Relaxed structures: Fe3GaAl

Films of Fe3GaAl with (10-11) faces were cut to different thicknesses. Each has the bulk's composition, and bare surfaces. Indices refer to the conventional cell of the ordered crystal (R-3m). The in-plane lattice was held at the bulk's, and all atoms relaxed.

Fe3GaAl (R-3m), spin-polarized, relaxed in r2SCAN:
{"group": "R-3m", "cell": {"a": 5.008, "c": 18.834}, "sites": [["Al", "6c", 0, 0, 0.1031], ["Fe", "18h", 0.0017, 0.5009, 0.1105], ["Ga", "6c", 0, 0, 0.3321]]}

The (10-11) surface of Fe3GaAl (R-3m), 4.2 Å film, spin-polarized, relaxed in PBEsol:
10
Lattice="4.947 0 0 -2.4735 6.2622 0 0 0 16.3363" pbc="T T F"
Al 0 1.907 6.533
Fe 2.474 2.073 6.858
Ga 0 5.953 7.501
Fe -1.166 3.84 7.645
Fe 1.166 3.84 7.645
Fe 1.166 1.446 8.692
Fe 3.781 1.446 8.692
Ga 2.474 5.594 8.835
Fe 2.474 3.213 9.478
Al 0 3.378 9.804

The (10-11) surface of Fe3GaAl (R-3m), 8.3 Å film, spin-polarized, relaxed in PBEsol:
20
Lattice="4.947 0 0 -2.4735 6.2622 0 0 0 20.5077" pbc="T T F"
Al 0 2.007 6.617
Fe 2.474 2.226 6.836
Ga 0 6.035 7.56
Fe -1.177 3.896 7.74
Fe 1.177 3.896 7.74
Fe 1.216 1.564 8.728
Fe 3.731 1.564 8.728
Ga 2.474 5.687 8.814
Fe 2.474 3.349 9.723
Al 0 3.562 9.867
Al 2.474 0.747 10.641
Fe 0 0.959 10.785
Ga 2.474 4.884 11.694
Fe 1.257 2.744 11.78
Fe 3.69 2.744 11.78
Fe 1.297 0.413 12.767
Fe 3.65 0.413 12.767
Ga 0 4.536 12.948
Fe 0 2.082 13.672
Al 2.474 2.301 13.891

The (10-11) surface of Fe3GaAl (R-3m), 8.3 Å film, spin-polarized, relaxed in r2SCAN (doubtful):
20
Lattice="5.0076 0 0 -2.5038 6.4424 0 0 0 20.5077" pbc="T T F"
Al 0 2.126 6.707
Fe 2.504 2.186 6.896
Fe -1.285 4.115 7.536
Fe 1.285 4.115 7.536
Ga 0 6.185 7.708
Fe 1.261 1.57 8.846
Fe 3.746 1.57 8.846
Ga 2.504 5.884 8.884
Fe 2.504 3.497 9.588
Al 0 3.673 9.671
Al 2.504 0.759 10.837
Fe 0 0.935 10.92
Ga 2.504 4.99 11.623
Fe 1.243 2.862 11.662
Fe 3.765 2.862 11.662
Ga 0 4.69 12.8
Fe 1.218 0.317 12.971
Fe 3.789 0.317 12.971
Fe 0 2.247 13.612
Al 2.504 2.307 13.801

The (10-11) surface of Fe3GaAl (R-3m), 12.5 Å film, spin-polarized, relaxed in PBEsol:
30
Lattice="4.947 0 0 -2.4735 6.2622 0 0 0 24.6791" pbc="T T F"
Al 0 2.043 6.617
Fe 2.474 2.276 6.838
Ga 0 6.077 7.527
Fe -1.157 3.934 7.757
Fe 1.157 3.934 7.757
Fe 1.224 1.583 8.724
Fe 3.723 1.583 8.724
Ga 2.474 5.708 8.841
Fe 2.474 3.367 9.731
Al 0 3.569 9.902
Al 2.474 0.817 10.691
Fe 0 1.029 10.761
Ga 2.474 4.973 11.666
Fe 1.254 2.811 11.86
Fe 3.693 2.811 11.86
Fe 1.254 0.521 12.819
Fe 3.693 0.521 12.819
Ga 0 4.62 13.013
Fe 0 2.302 13.918
Al 2.474 2.514 13.988
Al 2.474 6.025 14.777
Fe 0 6.226 14.949
Ga 0 3.886 15.838
Fe 1.224 1.748 15.955
Fe 3.723 1.748 15.955
Fe -1.316 5.659 16.922
Fe 1.316 5.659 16.922
Ga 2.474 3.516 17.152
Fe 2.474 1.055 17.842
Al 0 1.288 18.062

The (10-11) surface of Fe3GaAl (R-3m), 12.5 Å film, spin-polarized, relaxed in r2SCAN (doubtful):
30
Lattice="5.0076 0 0 -2.5038 6.4424 0 0 0 24.6791" pbc="T T F"
Al 0 2.227 6.73
Fe 2.504 2.287 6.926
Fe -1.287 4.22 7.559
Fe 1.287 4.22 7.559
Ga 0 6.29 7.731
Fe 1.258 1.679 8.87
Fe 3.75 1.679 8.87
Ga 2.504 5.987 8.904
Fe 2.504 3.606 9.619
Al 0 3.793 9.695
Al 2.504 0.866 10.863
Fe 0 1.046 10.923
Fe 1.233 2.973 11.686
Fe 3.774 2.973 11.686
Ga 2.504 5.104 11.687
Fe 1.233 0.454 12.993
Fe 3.774 0.454 12.993
Ga 0 4.765 12.992
Fe 0 2.381 13.756
Al 2.504 2.561 13.816
Al 2.504 6.077 14.984
Fe 0 6.263 15.06
Fe 1.258 1.748 15.809
Fe 3.75 1.748 15.809
Ga 0 3.882 15.775
Ga 2.504 3.579 16.948
Fe -1.217 5.649 17.12
Fe 1.217 5.649 17.12
Fe 2.504 1.14 17.753
Al 0 1.2 17.95

The (10-11) surface of Fe3GaAl (R-3m), 16.7 Å film, spin-polarized, relaxed in PBEsol:
40
Lattice="4.947 0 0 -2.4735 6.2622 0 0 0 28.8504" pbc="T T F"
Al 0 2.054 6.626
Fe 2.474 2.295 6.845
Ga 0 6.092 7.526
Fe -1.154 3.948 7.763
Fe 1.154 3.948 7.763
Fe 1.225 1.592 8.732
Fe 3.722 1.592 8.732
Ga 2.474 5.718 8.845
Fe 2.474 3.377 9.736
Al 0 3.582 9.91
Al 2.474 0.828 10.706
Fe 0 1.04 10.762
Ga 2.474 4.984 11.674
Fe 1.252 2.825 11.869
Fe 3.695 2.825 11.869
Fe 1.242 0.538 12.83
Fe 3.705 0.538 12.83
Ga 0 4.637 13.034
Fe 0 2.326 13.939
Al 2.474 2.534 14.008
Al 2.474 6.083 14.843
Fe 2.474 0.028 14.912
Ga 0 3.98 15.816
Fe 1.232 1.816 16.021
Fe 3.716 1.816 16.021
Fe -1.252 5.792 16.982
Fe 1.252 5.792 16.982
Ga 2.474 3.633 17.176
Fe 2.474 1.314 18.089
Al 0 1.526 18.144
Al 0 5.034 18.94
Fe 2.474 5.24 19.114
Ga 2.474 2.899 20.005
Fe 1.249 0.762 20.118
Fe 3.698 0.762 20.118
Fe -1.154 4.668 21.087
Fe 1.154 4.668 21.087
Ga 0 2.524 21.325
Fe 0 0.059 22.006
Al 2.474 0.3 22.225

The (10-11) surface of Fe3GaAl (R-3m), 16.7 Å film, spin-polarized, relaxed in r2SCAN (doubtful):
40
Lattice="5.0076 0 0 -2.5038 6.4424 0 0 0 28.8504" pbc="T T F"
Al 0 2.327 6.757
Fe 2.504 2.387 6.95
Fe -1.288 4.319 7.589
Fe 1.288 4.319 7.589
Ga 0 6.387 7.763
Fe 1.258 1.779 8.894
Fe 3.749 1.779 8.894
Ga 2.504 6.088 8.934
Fe 2.504 3.703 9.644
Al 0 3.892 9.726
Al 2.504 0.972 10.885
Fe 0 1.153 10.947
Fe 1.235 3.078 11.716
Fe 3.772 3.078 11.716
Ga 2.504 5.21 11.712
Fe 1.238 0.563 13.011
Fe 3.77 0.563 13.011
Ga 0 4.868 13.01
Fe 0 2.486 13.792
Al 2.504 2.672 13.847
Al 2.504 6.193 15.003
Fe 0 6.378 15.058
Fe 1.266 1.859 15.839
Fe 3.742 1.859 15.839
Ga 0 3.997 15.841
Ga 2.504 3.655 17.139
Fe -1.235 5.786 17.135
Fe 1.235 5.786 17.135
Fe 2.504 1.268 17.904
Al 0 1.449 17.965
Al 0 4.973 19.125
Fe 2.504 5.161 19.206
Ga 2.504 2.776 19.916
Fe 1.245 0.642 19.957
Fe 3.762 0.642 19.957
Ga 0 2.477 21.087
Fe -1.288 4.545 21.262
Fe 1.288 4.545 21.262
Fe 0 0.034 21.901
Al 2.504 0.095 22.094
